Relaxed structures: VMoTaO6

Films of VMoTaO6 with (100) faces were cut to different thicknesses. Each has the bulk's composition, and bare surfaces. Indices refer to the conventional cell of the ordered crystal (P-421m). The in-plane lattice was held at the bulk's, and all atoms relaxed.

VMoTaO6 (P-421m), relaxed in PBEsol:
{"group": "P-42_1m", "cell": {"a": 4.753, "c": 8.56}, "sites": [["Mo", "2c", 0, 0.5, 0.2757], ["O", "4e", 0.2, 0.7, 0.0834], ["O", "4e", 0.2022, 0.7022, 0.7439], ["O", "4e", 0.2207, 0.7207, 0.4197], ["Ta", "2c", 0, 0.5, 0.9042], ["V", "2c", 0, 0.5, 0.5566]]}

The (100) surface of VMoTaO6 (P-421m), 4.8 Å film, spin-polarized, relaxed in r2SCAN:
18
Lattice="4.7626 0 0 0 8.6039 0 0 0 17.4754" pbc="T T F"
O 4.434 3.701 6.282
O 3.94 6.464 6.557
O 3.714 0.715 6.717
Mo 4.515 2.34 7.427
V 4.651 5.006 7.699
Ta 4.393 7.822 7.664
O 0.947 0.764 8.245
O 1.006 6.521 8.37
O 0.976 3.578 8.489
O 3.357 5.026 8.987
O 3.387 2.083 9.105
O 3.328 7.84 9.23
Ta 2.011 0.782 9.811
V 2.27 3.598 9.776
Mo 2.134 6.264 10.049
O 1.333 7.888 10.758
O 1.559 2.14 10.918
O 2.053 4.903 11.194

The (100) surface of VMoTaO6 (P-421m), 4.8 Å film, spin-polarized, relaxed in PBEsol (doubtful):
18
Lattice="4.7533 0 0 0 8.5592 0 0 0 17.4754" pbc="T T F"
O 4.514 3.674 6.254
O 3.946 6.374 6.546
O 3.715 0.705 6.73
Mo 4.509 2.324 7.443
V 4.592 4.914 7.686
Ta 4.4 7.747 7.652
O 0.925 0.767 8.276
O 0.956 6.381 8.422
O 0.963 3.579 8.495
O 3.339 4.981 8.981
O 3.333 2.178 9.054
O 3.301 7.792 9.199
Ta 2.023 0.812 9.823
V 2.216 3.645 9.789
Mo 2.132 6.235 10.033
O 1.338 7.854 10.746
O 1.569 2.185 10.929
O 2.138 4.886 11.221

The (100) surface of VMoTaO6 (P-421m), 7.1 Å film, spin-polarized, relaxed in r2SCAN:
27
Lattice="4.7626 0 0 0 8.6039 0 0 0 19.852" pbc="T T F"
O 0.038 3.603 6.261
O 4.144 6.438 6.522
O 4.032 0.719 6.644
Mo 0.044 2.296 7.479
V 0.08 4.953 7.632
Ta 4.596 7.812 7.629
O 1.144 0.684 8.359
O 1.113 6.436 8.358
O 1.175 3.567 8.542
O 3.482 4.947 8.871
O 3.467 2.145 9.001
O 3.375 7.864 9.071
Ta 2.381 0.902 9.926
V 2.381 3.794 9.926
Mo 2.381 6.21 9.926
O 1.388 7.864 10.781
O 1.295 2.145 10.851
O 1.281 4.947 10.981
O 3.588 3.567 11.31
O 3.619 0.684 11.493
O 3.649 6.436 11.494
V 4.682 4.953 12.22
Ta 0.166 7.812 12.223
Mo 4.718 2.296 12.373
O 0.73 0.719 13.208
O 0.619 6.438 13.33
O 4.725 3.603 13.591

The (100) surface of VMoTaO6 (P-421m), 7.1 Å film, spin-polarized, relaxed in PBEsol (doubtful):
27
Lattice="4.7533 0 0 0 8.5592 0 0 0 19.852" pbc="T T F"
O 0.107 3.61 6.241
O 4.11 6.351 6.573
O 4.031 0.72 6.656
Mo 0.028 2.304 7.503
V 0.014 4.87 7.602
Ta 4.59 7.77 7.651
O 1.108 0.706 8.377
O 1.061 6.329 8.402
O 1.139 3.613 8.51
O 3.488 4.919 8.872
O 3.448 2.187 8.972
O 3.337 7.816 9.057
Ta 2.377 0.924 9.926
V 2.377 3.774 9.926
Mo 2.377 6.155 9.926
O 1.416 7.816 10.795
O 1.305 2.187 10.88
O 1.265 4.919 10.98
O 3.614 3.613 11.342
O 3.646 0.706 11.475
O 3.693 6.329 11.45
Ta 0.163 7.77 12.202
Mo 4.725 2.304 12.349
V 4.739 4.87 12.25
O 0.722 0.72 13.196
O 0.643 6.351 13.279
O 4.646 3.61 13.611

The (100) surface of VMoTaO6 (P-421m), 9.5 Å film, relaxed in r2SCAN:
36
Lattice="4.7626 0 0 0 8.6039 0 0 0 22.2286" pbc="T T F"
O 4.734 3.617 6.234
O 4.018 6.389 6.566
O 3.925 0.721 6.652
Mo 4.664 2.315 7.523
V 4.657 4.889 7.571
Ta 4.504 7.821 7.632
O 1.004 0.71 8.378
O 0.977 6.366 8.361
O 1.026 3.637 8.5
O 3.394 4.974 8.836
O 3.315 2.182 8.972
O 3.248 7.843 9.023
V 2.27 3.838 9.884
Mo 2.25 6.19 9.913
Ta 2.268 0.871 9.966
O 1.285 2.21 10.838
O 1.29 7.904 10.83
O 1.18 4.977 10.939
O 3.561 3.627 11.29
O 3.671 0.7 11.399
O 3.666 6.394 11.39
Mo 4.631 2.414 12.316
V 4.651 4.766 12.345
Ta 4.649 7.733 12.263
O 0.866 0.761 13.205
O 0.934 6.422 13.257
O 1.012 3.629 13.393
O 3.408 4.967 13.729
O 3.359 2.238 13.867
O 3.385 7.894 13.851
Ta 2.123 0.782 14.597
V 2.275 3.715 14.658
Mo 2.283 6.289 14.706
O 1.544 7.882 15.577
O 1.636 2.214 15.662
O 2.353 4.987 15.994

The (100) surface of VMoTaO6 (P-421m), 9.5 Å film, relaxed in PBEsol:
36
Lattice="4.7533 0 0 0 8.5592 0 0 0 22.2286" pbc="T T F"
O 4.691 3.596 6.256
O 3.921 0.733 6.65
O 4.022 6.354 6.558
Mo 4.649 2.303 7.549
V 4.652 4.874 7.592
Ta 4.499 7.783 7.632
O 1.01 0.722 8.367
O 0.971 6.336 8.379
O 1.022 3.616 8.508
O 3.38 4.946 8.846
O 3.317 2.184 8.965
O 3.238 7.804 9.022
V 2.272 3.797 9.898
Mo 2.25 6.171 9.916
Ta 2.262 0.867 9.967
O 1.294 7.858 10.828
O 1.273 2.204 10.854
O 1.185 4.944 10.938
O 3.562 3.615 11.291
O 3.671 0.701 11.4
O 3.65 6.355 11.375
Mo 4.627 2.388 12.313
V 4.649 4.762 12.331
Ta 4.638 7.693 12.261
O 0.861 0.755 13.207
O 0.941 6.375 13.264
O 1.003 3.613 13.382
O 3.399 4.943 13.721
O 3.348 2.224 13.849
O 3.386 7.837 13.862
Ta 2.122 0.776 14.597
V 2.276 3.685 14.637
Mo 2.273 6.256 14.679
O 1.545 7.826 15.579
O 1.646 2.206 15.671
O 2.314 4.963 15.973
